Relaxed structures from a DFT study of As on N's site in Si3N4 (P63/m); 6h N site, neutral, As relaxed off the site

They can include metastable forms, forms that only their symmetry keeps from distorting, and reference structures, such as a clean host or a free molecule. Many lattices were held, and may come from another functional.

A supercell with the defect (1 As, 47 N and 36 Si atoms), relaxed in r2SCAN:
84
Lattice="3.8027 -6.5864 5.8111 -7.6053 0 5.8111 -3.8027 -6.5864 -5.8111" pbc="T T T"
N -2.786 -8.728 -2.179
N -6.172 -6.386 -2.185
N -2.443 -4.614 -2.112
N -1.241 -10.83 -0.802
N -8.801 -6.874 -0.794
Si -3.592 -9.27 -0.739
N -5.161 -8.545 -0.73
N -1.424 -6.767 -0.716
Si -6.203 -5.443 -0.724
Si -1.594 -5.042 -0.68
N -4.817 -4.408 -0.707
N -1.357 -1.951 -0.728
Si -0.578 -10.275 0.73
N -7.562 -8.816 0.726
N -2.772 -8.782 0.733
N -0.05 -8.672 0.747
Si -5.993 -8.112 0.726
Si -8.908 -7.748 0.727
Si -1.434 -7.657 0.746
N -6.172 -6.387 0.728
Si -4.007 -3.91 0.736
N -3.787 -2.198 0.71
Si -2.2 -1.499 0.722
N -2.421 -4.6 0.762
Si -2.49 -12.01 2.197
N -3.876 -10.99 2.166
Si -3.603 -9.282 2.193
N -5.171 -8.554 2.185
N -8.802 -6.862 2.246
N -1.442 -6.76 2.205
Si -6.209 -5.449 2.184
Si 1.382 -5.418 2.178
Si -1.584 -5.037 2.204
N -7.586 -4.392 2.204
N -4.821 -4.419 2.177
N 0.008 -4.369 2.187
Si -7.397 -2.675 2.182
Si 0.238 -2.648 2.17
N -1.351 -1.954 2.163
N -1.239 -10.819 2.265
Si -9.127 -5.147 2.327
N -6.271 -11.275 3.564
Si -7.836 -10.512 3.634
Si -0.235 -10.48 3.643
N -0.004 -8.77 3.635
N -2.815 -8.739 3.643
Si -6.003 -8.115 3.643
Si 1.589 -8.105 3.636
Si -1.398 -7.743 3.634
N -6.172 -6.389 3.647
N 1.403 -6.379 3.625
N -2.439 -4.63 3.638
Si -4.011 -3.932 3.624
N -6.576 -2.169 3.625
N -3.759 -2.239 3.577
Si -2.188 -1.525 3.621
Si -5.13 -1.21 3.592
N -7.572 -8.818 3.688
Si -8.943 -7.779 3.674
Si -5.323 -11.75 4.936
N -3.786 -10.984 5.056
Si -3.601 -9.266 5.091
N -5.196 -8.588 5.109
N -1.411 -6.805 5.082
Si -6.224 -5.425 5.086
Si 1.306 -5.422 5.066
Si -1.63 -5.089 5.079
N -7.603 -4.377 5.098
N -4.835 -4.398 5.073
N -0.066 -4.39 5.088
Si -7.372 -2.655 5.088
As -6.804 -11.941 6.54
N -2.785 -8.776 6.538
Si -6.028 -8.094 6.546
Si -1.375 -7.764 6.521
N -6.185 -6.369 6.54
N 1.391 -6.356 6.535
N -2.476 -4.672 6.51
Si -4.025 -3.923 6.528
N -6.54 -2.158 6.533
Si -1.64 -5.112 7.937
N -5.193 -8.576 7.989
N -1.388 -6.824 7.966
N -4.834 -4.397 7.98

A supercell with the defect (1 As, 119 N and 90 Si atoms), relaxed in r2SCAN:
210
Lattice="0 -13.1728 0 -11.408 -6.5864 0 0 0 -14.5277" pbc="T T T"
As -10.606 -18.509 -13.799
N -6.598 -15.355 -13.799
N -3.794 -15.354 -13.8
Si -9.837 -14.672 -13.799
Si -5.189 -14.337 -13.799
N -9.994 -12.947 -13.799
N -2.414 -12.931 -13.799
N -6.273 -11.25 -13.799
Si -7.826 -10.508 -13.799
Si -0.584 -10.26 -13.799
N -7.568 -8.812 -13.799
N -2.774 -8.774 -13.799
N -10.35 -8.738 -13.799
N -0.06 -8.653 -13.8
Si -5.997 -8.107 -13.799
Si -8.914 -7.743 -13.799
Si -1.446 -7.637 -13.799
N -6.166 -6.379 -13.799
N -2.418 -4.581 -13.799
Si -4.007 -3.897 -13.799
Si -2.203 -1.487 -13.799
N -9.008 -15.165 -12.355
N -3.872 -10.974 -12.351
Si -7.408 -15.848 -12.345
N -5.221 -13.393 -12.347
Si -10.032 -12.004 -12.344
Si -2.495 -11.999 -12.325
Si -5.438 -11.676 -12.349
N -11.403 -10.951 -12.347
N -8.63 -10.992 -12.338
N -1.238 -10.815 -12.263
Si -3.6 -9.269 -12.333
Si -11.176 -9.231 -12.349
N -5.171 -8.548 -12.345
N -8.808 -6.865 -12.278
N -1.457 -6.745 -12.329
Si -6.201 -5.441 -12.342
Si -1.593 -5.019 -12.337
N -7.587 -4.393 -12.321
N -4.811 -4.404 -12.346
N -1.361 -1.943 -12.35
Si -9.128 -18.324 -12.195
N -3.803 -15.362 -10.895
N -6.6 -15.346 -10.893
Si -9.827 -14.69 -10.893
Si -5.191 -14.332 -10.891
N -10.006 -12.965 -10.898
N -2.401 -12.962 -10.891
N -6.247 -11.246 -10.886
Si -7.813 -10.527 -10.88
Si -0.238 -10.481 -10.881
N -10.375 -8.755 -10.885
N -0.011 -8.766 -10.893
N -2.808 -8.733 -10.884
Si -5.998 -8.113 -10.885
Si -8.932 -7.792 -10.853
Si -1.4 -7.726 -10.89
N -6.167 -6.386 -10.885
N -2.424 -4.585 -10.881
Si -4.015 -3.903 -10.888
Si -2.21 -1.513 -10.895
N -10.058 -17.814 -10.819
N -7.567 -8.83 -10.842
Si -9.204 -18.261 -9.393
Si -7.403 -15.855 -9.439
N -8.986 -15.145 -9.443
N -5.21 -13.387 -9.438
Si -10.035 -12.022 -9.438
Si -2.424 -12.014 -9.435
Si -5.394 -11.664 -9.439
N -8.63 -11.013 -9.432
N -3.806 -10.977 -9.444
N -1.029 -10.99 -9.423
Si -11.196 -9.258 -9.441
Si -3.593 -9.259 -9.434
N -5.175 -8.564 -9.429
N -8.99 -6.81 -9.418
N -1.415 -6.784 -9.436
Si -6.22 -5.437 -9.436
Si -1.594 -5.059 -9.435
N -7.612 -4.402 -9.432
N -4.825 -4.405 -9.439
N -0.002 -4.388 -9.44
N -1.371 -1.962 -9.443
N -10.042 -17.8 -7.964
N -6.59 -15.355 -7.989
Si -9.82 -14.696 -7.988
Si -5.186 -14.335 -7.987
N -10.009 -12.974 -7.988
N -2.397 -12.969 -7.987
N -6.231 -11.215 -7.988
Si -7.815 -10.512 -7.985
Si -0.215 -10.501 -7.98
N -10.39 -8.769 -7.985
N -7.603 -8.798 -7.974
N -2.782 -8.764 -7.985
N -0.002 -8.785 -7.987
Si -6.014 -8.115 -7.984
Si -8.981 -7.759 -7.976
Si -1.382 -7.742 -7.987
N -6.19 -6.388 -7.986
N -2.43 -4.615 -7.985
Si -4.014 -3.912 -7.986
N -3.802 -2.198 -7.987
Si -2.212 -1.519 -7.989
Si -9.194 -18.253 -6.536
Si -7.398 -15.854 -6.536
N -8.981 -15.146 -6.536
N -5.214 -13.386 -6.536
Si -10.032 -12.025 -6.536
Si -2.426 -12.02 -6.536
Si -5.395 -11.661 -6.536
N -8.625 -11.014 -6.535
N -3.806 -10.981 -6.536
N -1.029 -10.996 -6.536
Si -11.202 -9.267 -6.536
Si -3.592 -9.265 -6.536
N -5.176 -8.563 -6.536
N -9.007 -6.802 -6.536
N -1.412 -6.793 -6.536
Si -6.221 -5.438 -6.536
Si -1.595 -5.07 -6.536
N -7.605 -4.399 -6.536
N -4.823 -4.412 -6.536
N -0.004 -4.396 -6.536
N -1.375 -1.97 -6.536
N -10.042 -17.8 -5.107
N -6.59 -15.355 -5.082
Si -9.82 -14.696 -5.084
Si -5.186 -14.335 -5.084
N -10.009 -12.974 -5.083
N -2.397 -12.969 -5.084
N -6.231 -11.215 -5.083
Si -7.815 -10.512 -5.086
Si -0.215 -10.501 -5.091
N -10.39 -8.769 -5.087
N -7.603 -8.798 -5.096
N -2.782 -8.764 -5.086
N -0.002 -8.785 -5.084
Si -6.014 -8.115 -5.087
Si -8.981 -7.759 -5.095
Si -1.382 -7.742 -5.084
N -6.19 -6.388 -5.086
N -2.43 -4.615 -5.086
Si -4.014 -3.912 -5.085
N -3.802 -2.198 -5.084
Si -2.212 -1.519 -5.083
Si -9.204 -18.261 -3.678
N -8.99 -6.81 -3.653
Si -7.403 -15.855 -3.632
N -8.986 -15.145 -3.628
N -5.21 -13.387 -3.633
Si -10.035 -12.022 -3.633
Si -2.424 -12.014 -3.636
Si -5.394 -11.664 -3.632
N -8.63 -11.013 -3.639
N -3.806 -10.977 -3.627
N -1.029 -10.99 -3.648
Si -11.196 -9.258 -3.631
Si -3.593 -9.259 -3.637
N -5.175 -8.564 -3.642
N -1.415 -6.784 -3.636
Si -6.221 -5.437 -3.635
Si -1.594 -5.059 -3.636
N -7.612 -4.402 -3.639
N -4.825 -4.405 -3.633
N -0.002 -4.388 -3.631
N -1.371 -1.962 -3.628
N -10.058 -17.814 -2.252
N -3.803 -15.362 -2.176
N -6.6 -15.346 -2.178
Si -9.827 -14.69 -2.178
Si -5.191 -14.332 -2.18
N -10.006 -12.965 -2.173
N -2.401 -12.962 -2.18
N -6.247 -11.246 -2.185
Si -7.813 -10.527 -2.191
Si -0.238 -10.481 -2.19
N -10.375 -8.755 -2.186
N -7.567 -8.83 -2.228
N -0.011 -8.766 -2.178
N -2.808 -8.733 -2.187
Si -5.998 -8.113 -2.186
Si -8.932 -7.792 -2.218
Si -1.4 -7.726 -2.181
N -6.167 -6.386 -2.186
N -2.424 -4.585 -2.19
Si -4.015 -3.903 -2.183
Si -2.21 -1.513 -2.176
Si -9.128 -18.324 -0.876
N -1.238 -10.815 -0.808
N -8.808 -6.865 -0.793
Si -7.408 -15.848 -0.726
N -9.008 -15.165 -0.716
N -5.221 -13.393 -0.724
Si -10.032 -12.004 -0.727
Si -2.495 -11.999 -0.746
Si -5.438 -11.676 -0.722
N -11.403 -10.951 -0.724
N -8.63 -10.991 -0.733
N -3.872 -10.974 -0.72
Si -3.6 -9.269 -0.738
Si -11.176 -9.231 -0.722
N -5.171 -8.548 -0.726
N -1.457 -6.745 -0.742
Si -6.201 -5.441 -0.729
Si -1.593 -5.019 -0.734
N -7.587 -4.393 -0.75
N -4.811 -4.404 -0.725
N -1.361 -1.943 -0.721

A supercell with the defect (1 As, 47 N and 36 Si atoms), relaxed in HSE06:
84
Lattice="3.7991 -6.5802 5.8041 -7.5982 0 5.8041 -3.7991 -6.5802 -5.8041" pbc="T T T"
N -2.787 -8.719 -2.173
N -6.174 -6.381 -2.178
N -2.448 -4.607 -2.105
N -1.248 -10.82 -0.798
N -8.801 -6.862 -0.79
Si -3.59 -9.263 -0.735
N -5.159 -8.536 -0.724
N -1.429 -6.757 -0.712
Si -6.205 -5.438 -0.72
Si -1.6 -5.033 -0.676
N -4.82 -4.404 -0.703
N -1.361 -1.949 -0.724
Si -0.593 -10.261 0.732
N -7.562 -8.804 0.729
N -2.767 -8.779 0.736
N -0.055 -8.662 0.749
Si -5.993 -8.104 0.729
Si -8.907 -7.734 0.73
Si -1.435 -7.647 0.748
N -6.173 -6.381 0.731
Si -4.012 -3.905 0.739
N -3.789 -2.194 0.712
Si -2.203 -1.5 0.725
N -2.426 -4.594 0.765
Si -2.496 -12 2.198
N -3.879 -10.979 2.166
Si -3.6 -9.275 2.194
N -5.168 -8.544 2.185
N -8.802 -6.85 2.247
N -1.447 -6.75 2.206
Si -6.212 -5.443 2.185
Si 1.373 -5.413 2.179
Si -1.589 -5.029 2.205
N -7.586 -4.386 2.205
N -4.824 -4.414 2.178
N 0.002 -4.364 2.188
Si -7.393 -2.671 2.183
Si 0.234 -2.645 2.171
N -1.354 -1.952 2.165
N -1.247 -10.81 2.266
Si -9.125 -5.136 2.329
N -6.272 -11.261 3.563
Si -7.837 -10.5 3.633
Si -0.243 -10.469 3.642
N -0.01 -8.761 3.633
N -2.816 -8.729 3.642
Si -6.001 -8.108 3.641
Si 1.582 -8.098 3.634
Si -1.4 -7.733 3.632
N -6.173 -6.382 3.646
N 1.394 -6.374 3.624
N -2.445 -4.623 3.637
Si -4.016 -3.926 3.623
N -6.574 -2.165 3.624
N -3.761 -2.236 3.576
Si -2.191 -1.525 3.621
Si -5.129 -1.206 3.591
N -7.57 -8.808 3.687
Si -8.939 -7.769 3.673
Si -5.325 -11.734 4.933
N -3.788 -10.971 5.053
Si -3.601 -9.256 5.089
N -5.195 -8.578 5.106
N -1.415 -6.796 5.079
Si -6.226 -5.42 5.083
Si 1.296 -5.419 5.063
Si -1.636 -5.082 5.076
N -7.602 -4.371 5.095
N -4.839 -4.392 5.07
N -0.072 -4.386 5.085
Si -7.369 -2.652 5.086
As -6.806 -11.925 6.536
N -2.786 -8.766 6.534
Si -6.027 -8.087 6.541
Si -1.377 -7.754 6.516
N -6.186 -6.363 6.536
N 1.384 -6.352 6.531
N -2.483 -4.665 6.505
Si -4.03 -3.915 6.524
N -6.54 -2.153 6.529
Si -1.646 -5.104 7.931
N -5.192 -8.567 7.982
N -1.392 -6.815 7.959
N -4.837 -4.392 7.974

A supercell with the defect (1 As, 47 N and 36 Si atoms), relaxed in PBEsol:
84
Lattice="3.8129 -6.6042 5.8211 -7.6259 0 5.8211 -3.8129 -6.6042 -5.8211" pbc="T T T"
N -2.788 -8.743 -2.182
N -6.196 -6.414 -2.184
N -2.465 -4.616 -2.116
N -1.27 -10.855 -0.804
N -8.82 -6.875 -0.79
Si -3.588 -9.3 -0.738
N -5.168 -8.575 -0.726
N -1.428 -6.772 -0.716
Si -6.238 -5.466 -0.722
Si -1.609 -5.041 -0.681
N -4.85 -4.42 -0.705
N -1.359 -1.964 -0.726
Si -0.609 -10.297 0.734
N -7.589 -8.834 0.732
N -2.759 -8.815 0.738
Si -6.008 -8.144 0.731
Si -8.931 -7.75 0.732
Si -1.429 -7.667 0.75
N -6.197 -6.414 0.733
Si -4.038 -3.918 0.741
N -3.802 -2.203 0.714
Si -2.206 -1.516 0.727
N -0.049 -8.696 0.752
N -2.442 -4.603 0.766
Si -2.514 -12.054 2.205
N -3.894 -11.02 2.172
Si -3.599 -9.313 2.202
N -5.177 -8.583 2.191
N -1.446 -6.765 2.212
Si -6.246 -5.472 2.191
Si 1.372 -5.44 2.186
Si -1.598 -5.036 2.211
N -7.617 -4.4 2.208
N -4.856 -4.429 2.184
N 0.003 -4.378 2.195
Si -7.409 -2.681 2.19
Si 0.247 -2.655 2.177
N -1.352 -1.968 2.171
N -1.268 -10.845 2.276
N -8.821 -6.862 2.252
Si -9.172 -5.142 2.321
N -6.304 -11.297 3.578
Si -7.874 -10.537 3.645
N -0.01 -8.793 3.643
Si 1.592 -8.139 3.645
Si -1.398 -7.753 3.643
N 1.398 -6.407 3.634
N -2.461 -4.634 3.648
Si -4.042 -3.939 3.633
N -6.587 -2.168 3.635
N -3.773 -2.244 3.586
Si -2.192 -1.54 3.633
Si -5.139 -1.2 3.602
Si -0.254 -10.507 3.652
N -7.596 -8.84 3.699
N -2.818 -8.755 3.654
Si -6.017 -8.146 3.651
Si -8.962 -7.786 3.683
N -6.196 -6.414 3.657
Si -5.358 -11.764 4.962
N -3.805 -11.01 5.071
Si -3.603 -9.29 5.105
N -5.208 -8.619 5.121
N -1.412 -6.811 5.095
Si -6.256 -5.447 5.098
Si 1.293 -5.448 5.077
Si -1.648 -5.091 5.092
N -7.63 -4.386 5.109
N -4.868 -4.406 5.085
N -0.074 -4.402 5.101
Si -7.385 -2.662 5.1
Si -1.374 -7.774 6.536
N 1.391 -6.384 6.55
N -2.501 -4.677 6.525
Si -4.056 -3.926 6.543
N -6.552 -2.157 6.547
As -6.872 -12.008 6.555
N -2.787 -8.794 6.554
Si -6.042 -8.124 6.56
N -6.21 -6.394 6.555
N -5.205 -8.606 8.006
N -1.39 -6.83 7.984
Si -1.657 -5.113 7.957
N -4.865 -4.407 7.998
